Computed properties of CsAlH4 (F-43m)

CsAlH4 was derived from CsBH4 (F-43m) by replacing B by Al.

The geometry is from r2SCAN (our DFT code, 500 eV cutoff) under symmetry constraints. Values from the hybrid HSE06 (our DFT code) and PBEsol (VASP) follow a separate relaxation.

Computing times, on virtual CPUs of a shared Intel Xeon server
Method | k-points | One run
r2SCAN (our DFT code) | 6×6×6 | 48 s on 1 CPU
PBEsol (VASP) | 6×6×6 | not given
SCAN+rVV10 (VASP) | 6×6×6 | not given
r2SCAN+D3(BJ) (GPAW) | 6×6×6 | not given
SCAN0 (VASP) | 3×3×3 | not given
HSE06 (our DFT code) | 3×3×3 | 46 s on 1 CPU
RPA@r2SCAN (VASP) | n/a | not given
One run is the wall time to compute the 6-atom cell from scratch, at fixed geometry with those k-points, plus any analysis of its bands, orbitals and charges, which differs between methods. Semilocal runs correct the energies, forces and stresses of SCAN0 (VASP) and HSE06 (our DFT code) for a coarse k-mesh, and a single run's time leaves them out. The RPA's time for a cell covers about twenty starts of its program, on the primitive cell and several k-meshes, which count as one run.

A machine-learned potential finds that this structure, once disturbed, distorts and gains at least 13 meV per atom. The HSE06 k-mesh is coarse, which can put its gap about 0.05 eV off.

Property | r2SCAN | HSE06 | PBEsol
Band gap (eV) | 5.00 | 5.74 | 4.34
Formation energy (eV/atom) | −0.268 | −0.236 | −0.195
Volume per atom (Å³) | 21.32 | 21.76 | 19.80
Mean static permittivity | 5.5 | n/a | 5.8
Bulk modulus (GPa) | n/a | 7 | 9
Harmonic-mean electron mass (m_e) | 0.876 | 0.792 | 0.694

In r2SCAN the gap is nearly direct; the valence edge is mainly H s and Al p; the conduction edge is mainly Al p and Cs d. LDA in our DFT code disagrees on the volume per atom, giving 18.16 Å³. The cohesive energies that follow leave out zero-point motion and spin-orbit coupling. Auxiliary-field quantum Monte Carlo (AFQMC, in our DFT code with VASP) gives a cohesive energy of 2.57 ± 0.05 eV/atom at the r2SCAN geometry, while PBEsol gives 2.50, r2SCAN gives 2.54, Hartree-Fock gives 1.95 and the RPA on Hartree-Fock's orbitals gives 2.44.

A sample of this composition has been made, with a cell that fits Pnma (quoted by Suárez-Alcántara et al., 2019).

At 0 K, r2SCAN finds it unstable, with imaginary vibration at the zone centre (down to 30i cm⁻¹), though PBEsol finds no imaginary vibration at the zone centre. The RPA's numerical error is about 5 meV per atom in a crystal with a clear gap and 15 in one without, or at times three times that, so it doesn't resolve smaller differences. In RPA@r2SCAN (VASP), at the r2SCAN geometry, this crystal's formation energy from the elements is −0.290 eV/atom.

The crystal is cubic, F-43m (No. 216), with a = 7.998 Å. Its sites are H 16e (0.117, 0.117, 0.383); Al 4b (0, 0, 1/2); Cs 4a (0, 0, 0).